Relaxed structures: H2CdGeO4

Biaxial strain was applied to H2CdGeO4 in the (001) plane. Positive strain is tensile. Indices refer to the conventional cell of the ordered crystal (Pm). The atoms and the rest of the lattice relaxed, so that the only stress is the imposed one.

H2CdGeO4 (Pm), -1% biaxial strain in the (001) plane, relaxed in PBEsol (VASP):
{"group": "Pm", "cell": {"a": 4.529, "b": 3.01, "c": 5.179, "beta": 92.08}, "sites": [["Cd", "1a", 0.7639, 0, 0.0006], ["Ge", "1b", 0.2365, 0.5, 0.5001], ["H", "1a", 0.712, 0, 0.4937], ["H", "1b", 0.2742, 0.5, 0.9807], ["O", "1a", 0.001, 0, 0.6063], ["O", "1a", 0.5, 0, 0.3947], ["O", "1b", 0.0759, 0.5, 0.1708], ["O", "1b", 0.4363, 0.5, 0.8266]]}

H2CdGeO4 (Pm), -2% biaxial strain in the (001) plane, relaxed in PBEsol (VASP):
{"group": "Pm", "cell": {"a": 4.483, "b": 2.98, "c": 5.218, "beta": 91.62}, "sites": [["Cd", "1a", 0.7619, 0, 0.0012], ["Ge", "1b", 0.2377, 0.5, 0.4989], ["H", "1a", 0.7183, 0, 0.495], ["H", "1b", 0.2722, 0.5, 0.9791], ["O", "1a", 0.5018, 0, 0.3952], ["O", "1a", 0.998, 0, 0.6068], ["O", "1b", 0.0757, 0.5, 0.1727], ["O", "1b", 0.4343, 0.5, 0.8246]]}

H2CdGeO4 (Pm), -3% biaxial strain in the (001) plane, relaxed in PBEsol (VASP):
{"group": "Pm", "cell": {"a": 4.438, "b": 2.949, "c": 5.259, "beta": 91.15}, "sites": [["Cd", "1a", 0.7595, 0, 0.0023], ["Ge", "1b", 0.239, 0.5, 0.4974], ["H", "1a", 0.7256, 0, 0.4969], ["H", "1b", 0.27, 0.5, 0.9769], ["O", "1a", 0.5036, 0, 0.3955], ["O", "1a", 0.9948, 0, 0.6074], ["O", "1b", 0.0753, 0.5, 0.1745], ["O", "1b", 0.4322, 0.5, 0.8224]]}

H2CdGeO4 (Pm), -3% biaxial strain in the (001) plane, other dimensions held, relaxed in PBEsol (VASP):
{"group": "Pm", "cell": {"a": 4.437, "b": 2.949, "c": 5.14, "beta": 92.44}, "sites": [["Cd", "1a", 0.7544, 0, 0.9945], ["Ge", "1b", 0.2476, 0.5, 0.4998], ["H", "1a", 0.7362, 0, 0.4924], ["H", "1b", 0.2524, 0.5, 0.0005], ["O", "1a", 0.5044, 0, 0.3909], ["O", "1a", 0.9986, 0, 0.601], ["O", "1b", 0.0757, 0.5, 0.1676], ["O", "1b", 0.4308, 0.5, 0.8267]]}
